Relaxed structures: SrSc2O4

In SrSc2O4, one Sc atom in 12 was replaced by Lu, Pb or Bi. All runs used one cell of 42 atoms, in which the atoms and the lattice relaxed.

SrSc2O4 (Cmcm), relaxed in HSE06 (our DFT code):
{"group": "Cmcm", "cell": {"a": 3.176, "b": 10.441, "c": 10.584}, "sites": [["O", "4a", 0, 0, 0], ["O", "4c", 0, 0.4359, 0.25], ["O", "8f", 0, 0.2628, 0.6041], ["Sc", "8f", 0, 0.3646, 0.0707], ["Sr", "4c", 0, 0.111, 0.25]]}

SrSc2O4 (Cmcm), relaxed in r2SCAN+rVV10 (our DFT code):
{"group": "Cmcm", "cell": {"a": 3.171, "b": 10.417, "c": 10.569}, "sites": [["O", "4a", 0, 0, 0], ["O", "4c", 0, 0.4355, 0.25], ["O", "8f", 0, 0.2631, 0.6048], ["Sc", "8f", 0, 0.365, 0.0705], ["Sr", "4c", 0, 0.1118, 0.25]]}

SrSc2O4 (Cmcm), relaxed in B3LYP (our DFT code):
{"group": "Cmcm", "cell": {"a": 3.202, "b": 10.53, "c": 10.668}, "sites": [["O", "4a", 0, 0, 0], ["O", "4c", 0, 0.4359, 0.25], ["O", "8f", 0, 0.2625, 0.6039], ["Sc", "8f", 0, 0.3646, 0.071], ["Sr", "4c", 0, 0.1109, 0.25]]}

SrSc2O4 (Cmcm), relaxed in optB88-vdW (CP2K):
{"group": "Cmcm", "cell": {"a": 3.2, "b": 10.483, "c": 10.644}, "sites": [["O", "4a", 0, 0, 0], ["O", "4c", 0, 0.4344, 0.25], ["O", "8f", 0, 0.2627, 0.6043], ["Sc", "8f", 0, 0.3649, 0.0705], ["Sr", "4c", 0, 0.1115, 0.25]]}

Lu substituting for Sc in SrSc2O4 (Cmcm), 1 in 12, relaxed in HSE06 (our DFT code):
42
Lattice="4.7813 5.2424 0.0074 -4.7813 5.2424 0.0074 0 0.015 10.6192" pbc="T T T"
O 1.594 5.225 0.009
Sc 0.023 3.813 0.749
Sc 3.165 3.813 0.749
Lu -3.188 3.858 0.767
O -1.54 2.445 1.109
O 1.594 2.478 1.1
O -0.054 7.688 1.116
Sr -0.009 1.191 2.686
O -0.007 4.565 2.657
O 3.195 4.565 2.657
Sr -1.584 6.434 2.694
Sr 1.594 6.379 2.676
O -3.188 4.646 2.757
O -1.598 2.501 4.217
O 1.594 2.508 4.219
O 0.004 7.743 4.225
Sc -3.188 3.834 4.594
Sc -0.004 3.834 4.57
Sc 3.192 3.834 4.57
O -1.583 5.253 5.337
O 1.594 5.253 5.309
O 4.771 5.253 5.337
Sc -3.188 6.678 6.071
Sc -0.002 6.671 6.074
Sc 3.19 6.671 6.074
O 0.001 2.763 6.416
O -1.595 8.006 6.423
O 1.594 7.998 6.435
Sr -1.593 4.088 7.961
Sr 1.594 4.105 7.952
O -3.188 5.921 7.967
O -0.005 5.917 7.964
O 3.192 5.917 7.964
Sr -0.001 9.33 7.969
O 0.007 2.774 9.503
O -1.601 8.017 9.511
O 1.594 7.964 9.486
Sc -3.188 6.705 9.842
Sc -0.009 6.661 9.867
Sc 3.196 6.661 9.867
O -1.56 5.271 10.588
O 4.748 5.271 10.588

Lu substituting for Sc in SrSc2O4 (Cmcm), 1 in 12, relaxed in PBEsol (our DFT code):
42
Lattice="4.7584 5.2132 0.0064 -4.7584 5.2132 0.0064 0 0.013 10.5678" pbc="T T T"
O 1.586 5.199 0.006
Sc 0.021 3.797 0.742
Sc 3.152 3.797 0.742
Lu -3.172 3.838 0.758
O -1.537 2.434 1.113
O 1.586 2.465 1.105
O -0.049 7.647 1.119
O -0.008 4.542 2.643
O 3.18 4.542 2.643
Sr -0.009 1.187 2.672
O -3.172 4.618 2.737
Sr 1.586 6.349 2.662
Sr -1.578 6.4 2.678
O -1.591 2.485 4.187
O 1.586 2.493 4.188
O 0.005 7.699 4.193
Sc -3.172 3.814 4.572
Sc -0.004 3.816 4.551
Sc 3.176 3.816 4.551
O -1.577 5.222 5.309
O 1.586 5.223 5.283
O 4.749 5.222 5.309
Sc -3.172 6.635 6.037
Sc -0.001 6.629 6.039
Sc 3.174 6.629 6.039
O 0.001 2.747 6.394
O -1.587 7.96 6.401
O 1.586 7.952 6.413
Sr -1.585 4.061 7.922
Sr 1.586 4.075 7.915
O -3.172 5.885 7.927
O -0.004 5.88 7.925
O 3.177 5.88 7.925
Sr -0.001 9.274 7.928
O 0.006 2.757 9.449
O 1.586 7.922 9.429
O -1.592 7.97 9.455
Sc -0.007 6.62 9.821
Sc 3.18 6.62 9.821
Sc -3.172 6.66 9.799
O -1.557 5.239 10.538
O 4.729 5.239 10.538

Lu substituting for Sc in SrSc2O4 (Cmcm), 1 in 12, relaxed in r2SCAN (our DFT code):
42
Lattice="4.7846 5.2438 0.0066 -4.7846 5.2438 0.0066 0 0.0134 10.6318" pbc="T T T"
O 1.595 5.229 0.007
Sc 0.02 3.817 0.75
Sc 3.169 3.817 0.75
Lu -3.19 3.86 0.764
O -1.547 2.449 1.114
O 1.595 2.479 1.107
O -0.048 7.693 1.12
Sr -0.008 1.195 2.687
O -0.007 4.563 2.659
O 3.197 4.563 2.659
Sr -1.587 6.438 2.694
Sr 1.595 6.39 2.678
O -3.19 4.637 2.752
O -1.599 2.499 4.217
O 1.595 2.507 4.218
O 0.004 7.743 4.224
Sc -3.19 3.836 4.597
Sc -0.004 3.837 4.576
Sc 3.194 3.837 4.576
O -1.586 5.253 5.341
O 1.595 5.253 5.316
O 4.775 5.253 5.341
Sc -3.19 6.675 6.076
Sc -0.002 6.67 6.079
Sc 3.191 6.67 6.079
O 0.001 2.764 6.428
O -1.596 8.008 6.434
O 1.595 8 6.446
Sr -1.594 4.082 7.97
Sr 1.595 4.098 7.963
O -3.19 5.926 7.976
O -0.005 5.922 7.973
O 3.194 5.922 7.973
Sr -0.001 9.326 7.977
O 0.006 2.774 9.511
O -1.601 8.018 9.518
O 1.595 7.97 9.494
Sc -3.19 6.701 9.857
Sc -0.008 6.66 9.879
Sc 3.197 6.66 9.879
O -1.565 5.27 10.603
O 4.755 5.27 10.603

Lu substituting for Sc in SrSc2O4 (Cmcm), 1 in 12, relaxed in r2SCAN+rVV10 (our DFT code):
42
Lattice="4.7711 5.2283 0.0062 -4.7711 5.2283 0.0062 0 0.0126 10.6" pbc="T T T"
O 1.59 5.215 0.006
Sc 0.02 3.808 0.746
Sc 3.161 3.808 0.746
Lu -3.181 3.849 0.762
O -1.543 2.439 1.113
O 1.59 2.469 1.106
O -0.047 7.668 1.12
Sr -0.008 1.193 2.678
O -0.007 4.55 2.651
O 3.188 4.55 2.651
O -3.181 4.623 2.744
Sr -1.582 6.421 2.685
Sr 1.59 6.374 2.669
O -1.595 2.489 4.201
O 1.59 2.497 4.202
O 0.005 7.717 4.207
Sc -3.181 3.825 4.585
Sc -0.004 3.826 4.562
Sc 3.185 3.826 4.562
O -1.582 5.237 5.325
O 1.59 5.238 5.299
O 4.762 5.237 5.325
Sc -0.001 6.648 6.059
Sc 3.182 6.648 6.059
Sc -3.181 6.653 6.056
O 0.001 2.757 6.411
O -1.591 7.986 6.417
O 1.59 7.978 6.429
Sr -1.59 4.067 7.946
Sr 1.59 4.081 7.939
O -0.005 5.903 7.949
O 3.185 5.903 7.949
O -3.181 5.907 7.952
Sr -0.001 9.295 7.953
O 0.006 2.767 9.48
O 1.59 7.948 9.461
O -1.596 7.996 9.486
Sc -0.007 6.639 9.849
Sc 3.188 6.639 9.849
Sc -3.181 6.678 9.829
O -1.561 5.254 10.572
O 4.742 5.254 10.572

Lu substituting for Sc in SrSc2O4 (Cmcm), 1 in 12, relaxed in B3LYP (our DFT code):
42
Lattice="4.8204 5.2871 0.008 -4.8204 5.2871 0.008 0 0.0163 10.7047" pbc="T T T"
O 1.607 5.268 0.01
Sc 0.024 3.844 0.76
Sc 3.19 3.844 0.76
Lu -3.214 3.892 0.772
O -1.552 2.47 1.116
O 1.607 2.504 1.107
O -0.055 7.757 1.124
Sr -0.01 1.2 2.709
O -0.006 4.605 2.679
O 3.22 4.605 2.679
Sr 1.607 6.433 2.699
Sr -1.597 6.487 2.717
O -3.214 4.685 2.779
O -1.611 2.527 4.254
O 1.607 2.534 4.255
O 0.004 7.814 4.262
Sc -3.214 3.866 4.626
Sc -0.004 3.867 4.604
Sc 3.218 3.867 4.604
O -1.595 5.298 5.381
O 1.607 5.298 5.353
O 4.809 5.298 5.381
Sc -3.214 6.737 6.124
Sc -0.002 6.73 6.127
Sc 3.216 6.73 6.127
O 0.002 2.784 6.466
O -1.608 8.071 6.474
O 1.607 8.064 6.485
Sr -1.606 4.124 8.025
Sr 1.607 4.144 8.015
O -3.214 5.972 8.031
O -0.005 5.968 8.029
O 3.219 5.968 8.029
Sr -0.001 9.411 8.033
O 0.009 2.795 9.582
O 1.607 8.028 9.567
O -1.615 8.082 9.59
Sc -0.01 6.718 9.945
Sc 3.224 6.718 9.945
Sc -3.214 6.767 9.916
O -1.573 5.316 10.673
O 4.786 5.316 10.673

Pb substituting for Sc in SrSc2O4 (Cmcm), 1 in 12, spin-polarized, relaxed in HSE06 (our DFT code):
42
Lattice="4.807 5.2552 0.0007 -4.807 5.2552 0.0007 0 0.0014 10.6498" pbc="T T T"
Sc 0.03 3.83 0.725
Sc 3.174 3.83 0.725
Pb -3.205 3.872 0.818
O -1.511 2.406 1.115
O 1.602 2.466 1.088
O -0.092 7.661 1.116
Sr -0.017 1.209 2.704
O -0.016 4.565 2.655
O 3.221 4.565 2.655
Sr 1.602 6.373 2.67
Sr -1.585 6.464 2.705
O -3.205 4.707 2.866
O -1.613 2.506 4.236
O 1.602 2.516 4.234
O 0.011 7.761 4.237
Sc -0.004 3.843 4.58
Sc 3.209 3.843 4.58
Sc -3.205 3.819 4.664
O 1.602 5.26 5.302
O -1.584 5.258 5.368
O 4.789 5.258 5.368
Sc -3.205 6.693 6.083
Sc -0.007 6.679 6.083
Sc 3.212 6.679 6.083
O 0.003 2.761 6.427
O -1.606 8.016 6.428
O 1.602 8.008 6.46
Sr -1.592 4.104 7.99
Sr 1.602 4.1 7.967
O -3.205 5.925 7.983
O 0.012 5.923 7.959
O 3.193 5.923 7.959
Sr -0.011 9.359 7.991
O 0.02 2.759 9.52
O -1.622 8.014 9.521
O 1.602 7.976 9.478
Sc -3.205 6.707 9.861
Sc -0.01 6.656 9.863
Sc 3.214 6.656 9.863
O -1.432 5.286 10.538
O 4.637 5.286 10.538
O 1.602 5.23 10.646

Pb substituting for Sc in SrSc2O4 (Cmcm), 1 in 12, spin-polarized, relaxed in PBEsol (our DFT code):
42
Lattice="4.7863 5.2301 0.0027 -4.7863 5.2301 0.0027 0 0.0054 10.6032" pbc="T T T"
Sc 0.032 3.812 0.723
Sc 3.159 3.812 0.723
Pb -3.191 3.866 0.813
O -1.49 2.381 1.118
O 1.595 2.455 1.097
O -0.106 7.611 1.121
O -0.017 4.546 2.645
O 3.207 4.546 2.645
Sr -0.018 1.21 2.7
Sr -1.578 6.44 2.702
Sr 1.595 6.351 2.653
O -3.191 4.702 2.866
O -1.608 2.498 4.209
O 1.595 2.509 4.21
O 0.012 7.728 4.212
Sc -3.191 3.807 4.649
Sc -0.004 3.832 4.565
Sc 3.194 3.832 4.565
O 1.595 5.238 5.282
O -1.576 5.235 5.35
O 4.767 5.235 5.35
Sc -0.006 6.646 6.054
Sc 3.197 6.646 6.054
Sc -3.191 6.659 6.056
O 0.002 2.749 6.409
O -1.598 7.979 6.412
O 1.595 7.969 6.446
Sr -1.585 4.083 7.95
Sr 1.595 4.077 7.933
O 0.011 5.892 7.927
O 3.18 5.892 7.927
O -3.191 5.896 7.951
Sr -0.011 9.313 7.952
O 1.595 7.934 9.416
O 0.02 2.751 9.468
O -1.616 7.981 9.471
Sc -0.007 6.626 9.82
Sc 3.197 6.626 9.82
Sc -3.191 6.676 9.824
O -1.435 5.268 10.5
O 4.626 5.268 10.5
O 1.595 5.211 10.596

Pb substituting for Sc in SrSc2O4 (Cmcm), 1 in 12, spin-polarized, relaxed in r2SCAN (our DFT code):
42
Lattice="4.8126 5.2583 0.0007 -4.8126 5.2583 0.0007 0 0.0014 10.6689" pbc="T T T"
Sc 0.031 3.831 0.726
Sc 3.177 3.831 0.726
Pb -3.208 3.884 0.82
O -1.507 2.401 1.119
O 1.604 2.465 1.096
O -0.097 7.659 1.12
Sr -0.017 1.215 2.713
O -0.017 4.563 2.659
O 3.226 4.563 2.659
Sr 1.604 6.386 2.671
Sr -1.587 6.474 2.713
O -3.208 4.712 2.883
O -1.616 2.507 4.24
O 1.604 2.518 4.238
O 0.012 7.765 4.241
Sc -0.004 3.848 4.589
Sc 3.213 3.848 4.589
Sc -3.208 3.824 4.677
O 1.604 5.264 5.312
O -1.585 5.261 5.38
O 4.794 5.261 5.38
Sc -3.208 6.695 6.093
Sc -0.006 6.681 6.093
Sc 3.215 6.681 6.093
O 0.003 2.763 6.443
O -1.607 8.022 6.443
O 1.604 8.012 6.478
Sr -1.593 4.1 8.002
Sr 1.604 4.096 7.981
O -3.208 5.931 7.996
O 0.012 5.931 7.974
O 3.196 5.931 7.974
Sr -0.011 9.358 8.003
O 0.021 2.761 9.532
O -1.625 8.019 9.533
O 1.604 7.981 9.486
Sc -3.208 6.706 9.879
Sc -0.008 6.659 9.881
Sc 3.216 6.659 9.881
O -1.436 5.289 10.553
O 4.645 5.289 10.553
O 1.604 5.234 10.662

Pb substituting for Sc in SrSc2O4 (Cmcm), 1 in 12, spin-polarized, relaxed in r2SCAN+rVV10 (our DFT code):
42
Lattice="4.7984 5.2418 -0.0003 -4.7984 5.2418 -0.0003 0 -0.0005 10.6369" pbc="T T T"
Sc 0.03 3.821 0.721
Sc 3.169 3.821 0.721
Pb -3.199 3.876 0.819
O -1.505 2.392 1.118
O 1.599 2.454 1.096
O -0.095 7.633 1.118
O -0.018 4.548 2.649
O 3.217 4.548 2.649
Sr -0.017 1.213 2.703
Sr 1.599 6.37 2.661
Sr -1.583 6.455 2.703
O -3.199 4.696 2.875
O -1.612 2.496 4.223
O 1.599 2.507 4.222
O 0.012 7.737 4.223
Sc -0.005 3.837 4.575
Sc 3.203 3.837 4.575
Sc -3.199 3.813 4.664
O 1.599 5.247 5.295
O -1.581 5.243 5.363
O 4.78 5.243 5.363
Sc -3.199 6.671 6.072
Sc -0.006 6.657 6.072
Sc 3.205 6.657 6.072
O 0.003 2.756 6.426
O -1.602 7.998 6.425
O 1.599 7.987 6.462
O 0.013 5.91 7.949
O 3.186 5.91 7.949
Sr -1.588 4.083 7.977
Sr 1.599 4.077 7.958
O -3.199 5.911 7.971
Sr -0.012 9.325 7.977
O 0.02 2.752 9.501
O -1.619 7.994 9.501
O 1.599 7.959 9.453
Sc -0.006 6.638 9.85
Sc 3.205 6.638 9.85
Sc -3.199 6.677 9.851
O -1.435 5.271 10.52
O 4.634 5.271 10.52
O 1.599 5.218 10.629

Pb substituting for Sc in SrSc2O4 (Cmcm), 1 in 12, spin-polarized, relaxed in B3LYP (our DFT code):
42
Lattice="4.8489 5.3035 0.003 -4.8489 5.3035 0.003 0 0.0061 10.739" pbc="T T T"
Sc 0.033 3.862 0.736
Sc 3.199 3.862 0.736
Pb -3.233 3.905 0.828
O -1.511 2.422 1.122
O 1.616 2.493 1.095
O -0.105 7.726 1.125
Sr -0.018 1.223 2.734
O -0.016 4.608 2.68
O 3.249 4.608 2.68
Sr 1.616 6.427 2.695
Sr -1.598 6.526 2.737
O -3.233 4.763 2.899
O -1.627 2.538 4.276
O 1.616 2.548 4.275
O 0.011 7.841 4.279
Sc -0.004 3.882 4.618
Sc 3.237 3.882 4.618
Sc -3.233 3.856 4.702
O 1.616 5.311 5.349
O -1.595 5.311 5.417
O 4.827 5.311 5.417
Sc -0.008 6.746 6.141
Sc 3.241 6.746 6.141
Sc -3.233 6.76 6.141
O 0.004 2.786 6.48
O -1.62 8.089 6.483
O 1.616 8.083 6.513
Sr 1.616 4.149 8.03
O 0.011 5.981 8.028
O 3.222 5.981 8.028
Sr -1.606 4.146 8.06
O -3.233 5.983 8.051
Sr -0.01 9.449 8.063
O 0.023 2.785 9.6
O 1.616 8.042 9.559
O -1.639 8.088 9.603
Sc -0.014 6.717 9.948
Sc 3.247 6.717 9.948
Sc -3.233 6.783 9.935
O -1.441 5.335 10.622
O 4.673 5.335 10.622
O 1.616 5.278 10.74

Bi substituting for Sc in SrSc2O4 (Cmcm), 1 in 12, relaxed in HSE06 (our DFT code):
42
Lattice="4.817 5.2572 0.0032 -4.817 5.2572 0.0032 0 0.0064 10.6666" pbc="T T T"
Sc 0.039 3.849 0.719
Sc 3.172 3.849 0.719
Bi -3.211 3.88 0.814
O -1.552 2.434 1.119
O 1.606 2.454 1.088
O -0.054 7.691 1.122
Sr -0.019 1.214 2.711
O -0.017 4.563 2.662
O 3.228 4.563 2.662
Sr 1.606 6.36 2.706
Sr -1.587 6.472 2.714
O -3.211 4.718 2.901
O -1.612 2.506 4.246
O 1.606 2.517 4.246
O 0.007 7.763 4.249
Sc -0.007 3.842 4.593
Sc 3.218 3.842 4.593
Sc -3.211 3.831 4.671
O 1.606 5.263 5.308
O -1.582 5.259 5.391
O 4.793 5.259 5.391
Sc -3.211 6.696 6.097
Sc -0.006 6.684 6.096
Sc 3.217 6.684 6.096
O 0.006 2.762 6.439
O -1.612 8.019 6.442
O 1.606 8.006 6.474
Sr -1.594 4.107 7.997
Sr 1.606 4.11 7.969
O -3.211 5.927 8.006
O 0.01 5.922 7.968
O 3.201 5.922 7.968
Sr -0.012 9.364 8
O 0.022 2.762 9.539
O -1.628 8.02 9.542
O 1.606 7.962 9.477
Sc -3.211 6.736 9.87
Sc 0.002 6.663 9.868
Sc 3.209 6.663 9.868
O -1.374 5.29 10.563
O 4.586 5.29 10.563
O 1.606 5.231 10.666

Bi substituting for Sc in SrSc2O4 (Cmcm), 1 in 12, relaxed in PBEsol (our DFT code):
42
Lattice="4.7936 5.2312 0.005 -4.7936 5.2312 0.005 0 0.0101 10.6184" pbc="T T T"
Sc 0.039 3.823 0.716
Sc 3.156 3.823 0.716
Bi -3.196 3.874 0.816
O -1.517 2.399 1.121
O 1.598 2.442 1.095
O -0.081 7.63 1.126
O -0.02 4.542 2.649
O 3.216 4.542 2.649
Sr -0.02 1.22 2.71
Sr 1.598 6.334 2.686
Sr -1.578 6.451 2.715
O -3.196 4.718 2.897
O -1.609 2.5 4.219
O 1.598 2.513 4.221
O 0.011 7.731 4.224
Sc -0.007 3.834 4.578
Sc 3.203 3.834 4.578
Sc -3.196 3.817 4.657
O 1.598 5.243 5.286
O -1.573 5.237 5.368
O 4.769 5.237 5.368
Sc -3.196 6.663 6.067
Sc -0.005 6.651 6.068
Sc 3.2 6.651 6.068
O 0.004 2.752 6.42
O -1.602 7.983 6.425
O 1.598 7.969 6.461
Sr 1.598 4.087 7.936
O 0.01 5.892 7.936
O 3.186 5.892 7.936
Sr -1.587 4.086 7.961
O -3.196 5.898 7.966
Sr -0.011 9.317 7.966
O 1.598 7.923 9.422
O 0.023 2.752 9.484
O -1.621 7.983 9.489
Sc 0.002 6.632 9.83
Sc 3.194 6.632 9.83
Sc -3.196 6.697 9.829
O -1.396 5.259 10.508
O 4.592 5.259 10.508
O 1.598 5.212 10.617

Bi substituting for Sc in SrSc2O4 (Cmcm), 1 in 12, relaxed in r2SCAN (our DFT code):
42
Lattice="4.8207 5.2601 0.0033 -4.8207 5.2601 0.0033 0 0.0066 10.6825" pbc="T T T"
Sc 0.039 3.848 0.72
Sc 3.174 3.848 0.72
Bi -3.214 3.891 0.819
O -1.543 2.426 1.123
O 1.607 2.454 1.095
O -0.064 7.686 1.126
Sr -0.019 1.223 2.718
O -0.018 4.561 2.664
O 3.232 4.561 2.664
Sr 1.607 6.372 2.705
Sr -1.588 6.483 2.721
O -3.214 4.724 2.91
O -1.616 2.508 4.248
O 1.607 2.52 4.249
O 0.009 7.768 4.251
Sc -0.007 3.848 4.601
Sc 3.221 3.848 4.601
Sc -3.214 3.836 4.681
O 1.607 5.267 5.317
O -1.583 5.262 5.399
O 4.797 5.262 5.399
Sc -3.214 6.697 6.105
Sc -0.005 6.686 6.104
Sc 3.219 6.686 6.104
O 0.005 2.765 6.453
O -1.612 8.025 6.456
O 1.607 8.011 6.49
Sr -1.595 4.103 8.008
Sr 1.607 4.105 7.983
O -3.214 5.933 8.015
O 0.01 5.93 7.981
O 3.203 5.93 7.981
Sr -0.012 9.363 8.012
O 0.023 2.765 9.548
O 1.607 7.969 9.486
O -1.63 8.025 9.551
Sc -3.214 6.732 9.887
Sc 0.003 6.667 9.884
Sc 3.211 6.667 9.884
O -1.388 5.291 10.574
O 4.602 5.291 10.574
O 1.607 5.237 10.68

Bi substituting for Sc in SrSc2O4 (Cmcm), 1 in 12, relaxed in r2SCAN+rVV10 (our DFT code):
42
Lattice="4.8062 5.2439 0.0024 -4.8062 5.2439 0.0024 0 0.0049 10.6507" pbc="T T T"
Sc 0.038 3.836 0.716
Sc 3.166 3.836 0.716
Bi -3.204 3.883 0.82
O -1.538 2.415 1.122
O 1.602 2.444 1.095
O -0.065 7.659 1.124
Sr -0.019 1.221 2.71
O -0.02 4.546 2.654
O 3.224 4.546 2.654
Sr 1.602 6.355 2.693
Sr -1.583 6.465 2.712
O -3.204 4.711 2.903
O -1.612 2.497 4.231
O 1.602 2.51 4.232
O 0.01 7.741 4.233
Sc -0.008 3.838 4.587
Sc 3.212 3.838 4.587
Sc -3.204 3.824 4.67
O 1.602 5.25 5.299
O -1.579 5.245 5.382
O 4.783 5.245 5.382
Sc -3.204 6.674 6.084
Sc -0.004 6.662 6.085
Sc 3.208 6.662 6.085
O 0.004 2.757 6.436
O -1.607 8.001 6.438
O 1.602 7.987 6.475
Sr -1.59 4.087 7.984
Sr 1.602 4.085 7.961
O -3.204 5.914 7.989
O 0.011 5.909 7.957
O 3.193 5.909 7.957
Sr -0.012 9.331 7.987
O 0.022 2.757 9.516
O 1.602 7.947 9.453
O -1.624 8.001 9.519
Sc 0.004 6.646 9.854
Sc 3.2 6.646 9.854
Sc -3.204 6.702 9.86
O -1.391 5.275 10.54
O 4.595 5.275 10.54
O 1.602 5.222 10.647

Bi substituting for Sc in SrSc2O4 (Cmcm), 1 in 12, relaxed in B3LYP (our DFT code):
42
Lattice="4.8568 5.3055 0.0061 -4.8568 5.3055 0.0061 0 0.0124 10.7538" pbc="T T T"
Sc 0.041 3.883 0.732
Sc 3.197 3.883 0.732
Bi -3.238 3.909 0.823
O -1.554 2.452 1.127
O 1.619 2.482 1.094
O -0.065 7.758 1.134
Sr -0.019 1.228 2.738
O -0.016 4.607 2.687
O 3.254 4.607 2.687
Sr 1.619 6.415 2.736
Sr -1.6 6.534 2.744
O -3.238 4.769 2.928
O -1.625 2.538 4.285
O 1.619 2.549 4.286
O 0.006 7.843 4.291
Sc -0.007 3.88 4.63
Sc 3.245 3.88 4.63
Sc -3.238 3.871 4.705
O -1.593 5.312 5.438
O 1.619 5.315 5.355
O 4.831 5.312 5.438
Sc -3.238 6.763 6.154
Sc -0.007 6.751 6.153
Sc 3.244 6.751 6.153
O 0.007 2.787 6.492
O -1.626 8.093 6.498
O 1.619 8.082 6.526
Sr 1.619 4.16 8.029
O 0.008 5.981 8.037
O 3.23 5.981 8.037
Sr -1.608 4.149 8.064
O -3.238 5.986 8.074
Sr -0.01 9.455 8.07
O 0.023 2.791 9.617
O 1.619 8.028 9.56
O -1.642 8.097 9.623
Sc -3.238 6.818 9.944
Sc -0.002 6.725 9.952
Sc 3.24 6.725 9.952
O -1.387 5.34 10.652
O 4.625 5.34 10.652
O 1.619 5.28 10.759

Bi substituting for Sc in SrSc2O4 (Cmcm), 1 in 12, relaxed in optB88-vdW (CP2K):
42
Lattice="4.8566 5.2859 0.0068 -4.8566 5.2859 0.0068 0 0.0139 10.7319" pbc="T T T"
Sc 0.044 3.859 0.73
Sc 3.194 3.859 0.73
Bi -3.238 3.911 0.819
O -1.528 2.42 1.126
O 1.619 2.46 1.103
O -0.09 7.706 1.133
Sr -0.02 1.232 2.748
O -0.016 4.577 2.679
O 3.254 4.577 2.679
Sr 1.619 6.397 2.72
Sr -1.599 6.518 2.754
O -3.238 4.756 2.938
O -1.629 2.528 4.271
O 1.619 2.541 4.275
O 0.01 7.814 4.277
Sc -0.008 3.875 4.627
Sc 3.245 3.875 4.627
Sc -3.238 3.855 4.708
O 1.619 5.3 5.346
O -1.584 5.294 5.425
O 4.822 5.294 5.425
Sc -3.238 6.74 6.138
Sc -0.005 6.724 6.137
Sc 3.243 6.724 6.137
O 0.006 2.782 6.484
O -1.625 8.068 6.491
O 1.619 8.055 6.524
Sr -1.607 4.13 8.047
Sr 1.619 4.141 8.02
O 0.007 5.978 8.022
O 3.231 5.978 8.022
O -3.238 5.981 8.054
Sr -0.012 9.416 8.053
O 1.619 8.008 9.529
O 0.023 2.786 9.593
O -1.642 8.071 9.6
Sc -0.001 6.702 9.937
Sc 3.239 6.702 9.937
Sc -3.238 6.785 9.928
O -1.399 5.318 10.618
O 4.637 5.318 10.618
O 1.619 5.262 10.729
